Crystal record: RuPtCuAl (Pmmm)

This crystal was built from Pt2CuAl (P4/mmm) by replacing 50% of the Pt by Ag in an ordered pattern, then replacing Ag by Ru.

Our DFT code relaxed the cell in r2SCAN, with our DFT code's soft PAW datasets, plane waves to 500 eV, Gaussian smearing of 0.1 eV. A copy was also relaxed with the hybrid HSE06 (our DFT code) and PBEsol (our DFT code).

Computing times, on virtual CPUs of a shared AMD EPYC server
Method | k-points | One run
r2SCAN (our DFT code) | 10×9×9 | 42 s on 1 CPU
PBEsol (our DFT code) | 10×9×9 | 19 s on 1 CPU
SCAN (VASP) | 10×9×9 | not given
OFR2 (VASP) | 10×9×9 | not given
HSE06 (our DFT code) | 8×7×7 | 48 s on 2 CPUs
RPA@r2SCAN (VASP) | n/a | not given
PBEsol+DMFT (w2dynamics) | 16×12×12 | not given
One run is the wall time to compute the 4-atom cell from scratch, at fixed geometry with those k-points, plus any analysis of its bands, orbitals and charges, which differs between methods. The RPA's time for a cell covers about twenty starts of its program, on the primitive cell and several k-meshes, which count as one run. DMFT's k-points and times are for primitive cells, which can have fewer atoms, and one run covers its bands and all the iterations of its loop.

The cell's proportions changed by 23% as it relaxed. HSE06 tends to make a metal's bands too wide and its moments too large, so a GGA is often nearer to measurement. The density of states is a broadened average over interpolated bands, and can be 20% or more from the value at the Fermi level itself.

data_RuPtCuAl
_symmetry_space_group_name_H-M 'Pmmm'
_symmetry_Int_Tables_number 47
_cell_length_a 3.126
_cell_length_b 4.115
_cell_length_c 4.135
_cell_angle_alpha 90
_cell_angle_beta 90
_cell_angle_gamma 90
loop_
_atom_site_label
_atom_site_fract_x
_atom_site_fract_y
_atom_site_fract_z
Al1 0 0.5 0.5
Cu1 0 0 0
Ru1 0.5 0 0.5
Pt1 0.5 0.5 0

Property | r2SCAN | HSE06 | PBEsol
Formation energy (eV/atom) | −0.433 | −0.472 | −0.388
Volume per atom (Å³) | 13.30 | 13.26 | 13.17
Bulk modulus (GPa) | n/a | 218 | 225
Density of states at E_F (states/eV per atom) | 0.74 | 0.59 | 0.77
Shear modulus (GPa) | n/a | 85 | 88
Debye temperature from elasticity (K) | n/a | 373 | 380

It has no band gap in r2SCAN, and the states at the Fermi level are mainly Ru d and Pt d. It has none in HSE06 either. The machine-learned potential SevenNet-l3i5 has no result, as it relaxes the crystal to another structure. Dynamical mean-field theory (PBEsol+DMFT in w2dynamics; U = 9.4 eV and J = 0.98 eV on Cu d; U = 4.7 eV and J = 0.62 eV on Ru d) describes the paramagnet at 600 K. Such results depend on U and J. The paramagnet is a Fermi liquid. It has a mass enhancement of 1.2 and no large unscreened d moment.

At 0 K, r2SCAN finds no imaginary vibration at the zone centre. The RPA's numerical error is about 5 meV per atom in a crystal with a clear gap and 15 in one without, or at times three times that, so it doesn't resolve smaller differences. In RPA@r2SCAN (VASP), at the r2SCAN geometry, this crystal's formation energy from the elements is −0.405 eV/atom.